Relaxed structures: WFePt2

Superlattices of WFePt2 and MoFePt2 were built with (001) interfaces. Each has n planes of W and then n of Mo, and n was varied. Each stands free: its atoms and lattice relaxed, so the two kinds of layer share one in-plane lattice. The two pure crystals are given unstrained, in the same structure.

WFePt2 (P4/mmm), spin-polarized, relaxed in LDA (our DFT code) (doubtful):
{"group": "P4/mmm", "cell": {"a": 2.696, "c": 7.667}, "sites": [["Fe", "1b", 0, 0, 0.5], ["Pt", "2h", 0.5, 0.5, 0.2589], ["W", "1a", 0, 0, 0]]}

WFePt2 (P4/mmm), spin-polarized, relaxed in mBEEF (VASP):
{"group": "P4/mmm", "cell": {"a": 2.699, "c": 7.766}, "sites": [["Fe", "1b", 0, 0, 0.5], ["Pt", "2h", 0.5, 0.5, 0.2533], ["W", "1a", 0, 0, 0]]}

MoWFe2Pt4 (P4/mmm), 1 + 1 superlattice, spin-polarized, relaxed in LDA (our DFT code) (doubtful):
{"group": "P4/mmm", "cell": {"a": 2.691, "c": 15.333}, "sites": [["Fe", "2g", 0, 0, 0.2494], ["Mo", "1a", 0, 0, 0], ["Pt", "2h", 0.5, 0.5, 0.1295], ["Pt", "2h", 0.5, 0.5, 0.3704], ["W", "1b", 0, 0, 0.5]]}

MoWFe2Pt4 (P4/mmm), 1 + 1 superlattice, spin-polarized, relaxed in mBEEF (VASP):
{"group": "P4/mmm", "cell": {"a": 2.697, "c": 15.523}, "sites": [["Fe", "2g", 0, 0, 0.2497], ["Mo", "1a", 0, 0, 0], ["Pt", "2h", 0.5, 0.5, 0.1273], ["Pt", "2h", 0.5, 0.5, 0.3733], ["W", "1b", 0, 0, 0.5]]}

MoWFe2Pt4 (P4/mmm), 1 + 1 superlattice, spin-polarized, relaxed in r2SCAN (our DFT code) (doubtful):
{"group": "P4/mmm", "cell": {"a": 2.729, "c": 15.645}, "sites": [["Fe", "2g", 0, 0, 0.2496], ["Mo", "1a", 0, 0, 0], ["Pt", "2h", 0.5, 0.5, 0.1277], ["Pt", "2h", 0.5, 0.5, 0.3725], ["W", "1b", 0, 0, 0.5]]}

MoWFe2Pt4 (P4/mmm), 2 + 2 superlattice, spin-polarized, relaxed in PBEsol (VASP) (doubtful):
{"group": "P4/mmm", "cell": {"a": 2.712, "c": 30.92}, "sites": [["Fe", "1a", 0, 0, 0], ["Fe", "1b", 0, 0, 0.5], ["Fe", "2g", 0, 0, 0.2494], ["Mo", "2g", 0, 0, 0.1247], ["Pt", "2h", 0.5, 0.5, 0.0604], ["Pt", "2h", 0.5, 0.5, 0.189], ["Pt", "2h", 0.5, 0.5, 0.3103], ["Pt", "2h", 0.5, 0.5, 0.4392], ["W", "2g", 0, 0, 0.3747]]}

MoWFe2Pt4 (P4/mmm), 2 + 2 superlattice, spin-polarized, relaxed in LDA (our DFT code) (doubtful):
{"group": "P4/mmm", "cell": {"a": 2.692, "c": 30.662}, "sites": [["Fe", "1a", 0, 0, 0], ["Fe", "1b", 0, 0, 0.5], ["Fe", "2g", 0, 0, 0.2494], ["Mo", "2g", 0, 0, 0.1247], ["Pt", "2h", 0.5, 0.5, 0.0601], ["Pt", "2h", 0.5, 0.5, 0.1895], ["Pt", "2h", 0.5, 0.5, 0.31], ["Pt", "2h", 0.5, 0.5, 0.4396], ["W", "2g", 0, 0, 0.3747]]}

MoWFe2Pt4 (P4/mmm), 2 + 2 superlattice, spin-polarized, relaxed in r2SCAN (our DFT code) (doubtful):
{"group": "P4/mmm", "cell": {"a": 2.731, "c": 31.274}, "sites": [["Fe", "1a", 0, 0, 0], ["Fe", "1b", 0, 0, 0.5], ["Fe", "2g", 0, 0, 0.2495], ["Mo", "2g", 0, 0, 0.1248], ["Pt", "2h", 0.5, 0.5, 0.061], ["Pt", "2h", 0.5, 0.5, 0.1886], ["Pt", "2h", 0.5, 0.5, 0.3111], ["Pt", "2h", 0.5, 0.5, 0.4385], ["W", "2g", 0, 0, 0.3748]]}

MoFePt2 (P4/mmm), spin-polarized, relaxed in LDA (our DFT code) (doubtful):
{"group": "P4/mmm", "cell": {"a": 2.686, "c": 7.664}, "sites": [["Fe", "1b", 0, 0, 0.5], ["Mo", "1a", 0, 0, 0], ["Pt", "2h", 0.5, 0.5, 0.2593]]}

MoFePt2 (P4/mmm), spin-polarized, relaxed in mBEEF (VASP):
{"group": "P4/mmm", "cell": {"a": 2.696, "c": 7.756}, "sites": [["Fe", "1b", 0, 0, 0.5], ["Mo", "1a", 0, 0, 0], ["Pt", "2h", 0.5, 0.5, 0.2546]]}

MoFePt2 (P4/mmm), spin-polarized, relaxed in r2SCAN (our DFT code) (doubtful):
{"group": "P4/mmm", "cell": {"a": 2.727, "c": 7.815}, "sites": [["Fe", "1b", 0, 0, 0.5], ["Mo", "1a", 0, 0, 0], ["Pt", "2h", 0.5, 0.5, 0.2556]]}
